Relaxed structures: InGaAs2

Biaxial strain was applied to InGaAs2 in the (0001) plane. Positive strain is tensile. Indices refer to the conventional cell of the ordered crystal (R3m). On the cubic axes of the simpler crystal in which Ga and In aren't told apart, (0001) is of the type {111}. The atoms and the rest of the lattice relaxed, so that the only stress is the imposed one.

InGaAs2 (R3m), -0.5% biaxial strain in the (0001) plane, relaxed in PBEsol (GPAW):
{"group": "R3m", "cell": {"a": 4.139, "c": 20.496}, "sites": [["As", "3a", 0, 0, 0.005], ["As", "3a", 0, 0, 0.4959], ["Ga", "3a", 0, 0, 0.1249], ["In", "3a", 0, 0, 0.6241]]}

InGaAs2 (R3m), -1% biaxial strain in the (0001) plane, relaxed in PBEsol (GPAW):
{"group": "R3m", "cell": {"a": 4.118, "c": 20.555}, "sites": [["As", "3a", 0, 0, 0.0053], ["As", "3a", 0, 0, 0.4961], ["Ga", "3a", 0, 0, 0.1248], ["In", "3a", 0, 0, 0.6239]]}

InGaAs2 (R3m), -1.5% biaxial strain in the (0001) plane, relaxed in PBEsol (GPAW):
{"group": "R3m", "cell": {"a": 4.097, "c": 20.614}, "sites": [["As", "3a", 0, 0, 0.0055], ["As", "3a", 0, 0, 0.4962], ["Ga", "3a", 0, 0, 0.1246], ["In", "3a", 0, 0, 0.6236]]}

InGaAs2 (R3m), -1.5% biaxial strain in the (0001) plane, other dimensions held, relaxed in PBEsol (GPAW):
{"group": "R3m", "cell": {"a": 4.097, "c": 20.437}, "sites": [["As", "3a", 0, 0, 0.0053], ["As", "3a", 0, 0, 0.496], ["Ga", "3a", 0, 0, 0.1249], ["In", "3a", 0, 0, 0.6238]]}
